Relaxed structures: MnAl

The amount of W in MnAl was varied, by putting it in place of one Al atom in cells of 32, 16 and 8 atoms. In each cell the atoms and the lattice relaxed.

MnAl (Pm-3m), spin-polarized, relaxed in vdW-DF (SIESTA):
{"group": "Pm-3m", "cell": {"a": 2.981}, "sites": [["Al", "1b", 0.5, 0.5, 0.5], ["Mn", "1a", 0, 0, 0]]}

W substituting for Al in MnAl (Pm-3m), 6.25% W, spin-polarized, relaxed in r2SCAN (our DFT code):
{"group": "Fm-3m", "cell": {"a": 12.156}, "sites": [["Al", "4a", 0, 0, 0], ["Al", "8c", 0.25, 0.25, 0.25], ["Al", "24d", 0, 0.25, 0.25], ["Al", "24e", 0, 0, 0.2529], ["Mn", "32f", 0.124, 0.124, 0.124], ["Mn", "32f", 0.1256, 0.1256, 0.3744], ["W", "4b", 0, 0, 0.5]]}

W substituting for Al in MnAl (Pm-3m), 6.25% W, spin-polarized, relaxed in PBEsol (our DFT code):
{"group": "Fm-3m", "cell": {"a": 11.652}, "sites": [["Al", "4a", 0, 0, 0], ["Al", "8c", 0.25, 0.25, 0.25], ["Al", "24d", 0, 0.25, 0.25], ["Al", "24e", 0, 0, 0.2519], ["Mn", "32f", 0.1248, 0.1248, 0.1248], ["Mn", "32f", 0.1255, 0.1255, 0.3745], ["W", "4b", 0, 0, 0.5]]}

W substituting for Al in MnAl (Pm-3m), 12.5% W, spin-polarized, relaxed in r2SCAN (our DFT code):
{"group": "Pm-3m", "cell": {"a": 6.094}, "sites": [["Al", "1b", 0.5, 0.5, 0.5], ["Al", "3c", 0, 0.5, 0.5], ["Al", "3d", 0, 0, 0.5], ["Mn", "8g", 0.2495, 0.2495, 0.2495], ["W", "1a", 0, 0, 0]]}

W substituting for Al in MnAl (Pm-3m), 12.5% W, spin-polarized, relaxed in PBEsol (our DFT code):
{"group": "Pm-3m", "cell": {"a": 5.825}, "sites": [["Al", "1b", 0.5, 0.5, 0.5], ["Al", "3c", 0, 0.5, 0.5], ["Al", "3d", 0, 0, 0.5], ["Mn", "8g", 0.2504, 0.2504, 0.2504], ["W", "1a", 0, 0, 0]]}

W substituting for Al in MnAl (Pm-3m), 25% W, spin-polarized, relaxed in r2SCAN (our DFT code) (doubtful: the run may have ended in a false, metastable or unconverged electronic or spin state):
{"group": "Im-3m", "cell": {"a": 5.863}, "sites": [["Al", "6b", 0, 0, 0.5], ["Mn", "8c", 0.25, 0.25, 0.25], ["W", "2a", 0, 0, 0]]}

W substituting for Al in MnAl (Pm-3m), 25% W, spin-polarized, relaxed in PBEsol (our DFT code):
{"group": "Im-3m", "cell": {"a": 5.83}, "sites": [["Al", "6b", 0, 0, 0.5], ["Mn", "8c", 0.25, 0.25, 0.25], ["W", "2a", 0, 0, 0]]}

W substituting for Al in MnAl (Pm-3m), 25% W, spin-polarized, relaxed in WC (GPAW):
{"group": "Im-3m", "cell": {"a": 5.848}, "sites": [["Al", "6b", 0, 0, 0.5], ["Mn", "8c", 0.25, 0.25, 0.25], ["W", "2a", 0, 0, 0]]}

W substituting for Al in MnAl (Pm-3m), 25% W, spin-polarized, relaxed in HSE06 (our DFT code) (doubtful: the run may have ended in a false, metastable or unconverged electronic or spin state):
{"group": "Im-3m", "cell": {"a": 5.859}, "sites": [["Al", "6b", 0, 0, 0.5], ["Mn", "8c", 0.25, 0.25, 0.25], ["W", "2a", 0, 0, 0]]}

W substituting for Al in MnAl (Pm-3m), 25% W, spin-polarized, relaxed in vdW-DF (SIESTA):
{"group": "Im-3m", "cell": {"a": 5.959}, "sites": [["Al", "6b", 0, 0, 0.5], ["Mn", "8c", 0.25, 0.25, 0.25], ["W", "2a", 0, 0, 0]]}
